Computed properties of ScCuOS (R-3m)

The starting structure is a calculated one from the Alexandria database (agm005216621).

The geometry is from r2SCAN (our DFT code, 500 eV cutoff) under symmetry constraints. Single-point runs followed with G0W0@r2SCAN (VASP). Values from PBEsol (our DFT code) follow a separate relaxation.

Computing times, on virtual CPUs of a shared AMD EPYC server
Method | k-points | One run
r2SCAN (our DFT code) | 12×12×12 | 1.7 min on 1 CPU
r2SCAN (VASP) | 12×12×12 | not given
PBEsol (our DFT code) | 12×12×12 | 70 s on 1 CPU
r2SCAN (our DFT code, second run) | 12×12×12 | 64 s on 1 CPU
TASK (VASP) | 12×12×12 | not given
DD-RSH-CAM (our DFT code) | 7×7×7 | 98 s on 4 CPUs
HSE06 (our DFT code) | 11×11×11 | 45 s on 16 CPUs
G0W0@r2SCAN (VASP) | 5×5×5 | not given
evGW0@r2SCAN (VASP) | 4×4×4 | not given
One run is the wall time to compute the 8-atom cell from scratch, at fixed geometry with those k-points, plus any analysis of its bands, orbitals and charges, which differs between methods. One run of DD-RSH-CAM (our DFT code) leaves out the run for its permittivity.

The G0W0@r2SCAN gap is rough, as its basis and k-mesh aren't fully converged. The formation energy's elemental references include the S8 molecule.

The crystal is trigonal (R-3m). Its primitive cell in extended XYZ format, in Å:
8
Lattice="1.8133 3.1407 0 -1.8133 3.1407 0 0 -2.0938 9.5543" pbc="T T T"
O 0 0 8.758
O 0 4.188 0.796
S 0 0 3.078
S 0 4.188 6.477
Sc 0 2.094 1.297
Sc 0 2.094 8.258
Cu 0 0 5.501
Cu 0 4.188 4.054

Sc has 4 O at 2.09 to 2.15 and 3 S at 2.75 Å.

Band gap (eV): r2SCAN gives 1.38, G0W0@r2SCAN gives 2.40, PBEsol gives 1.10
Formation energy (eV/atom): r2SCAN gives −2.139, PBEsol gives −1.990
Volume per atom (Å³): r2SCAN gives 13.60, PBEsol gives 13.28
Bulk modulus (GPa): PBEsol gives 137
Harmonic-mean electron mass (m_e): r2SCAN gives 1.334, PBEsol gives 1.310
Harmonic-mean hole mass (m_e): r2SCAN gives 0.86, PBEsol gives 0.74

In r2SCAN the gap is indirect; the valence edge is mainly S p and Cu d; the conduction edge is mainly Sc d. The self-consistent evGW0@r2SCAN in the program VASP gives a band gap of 2.56 eV.

At 0 K, PBEsol finds no imaginary vibration at the zone centre.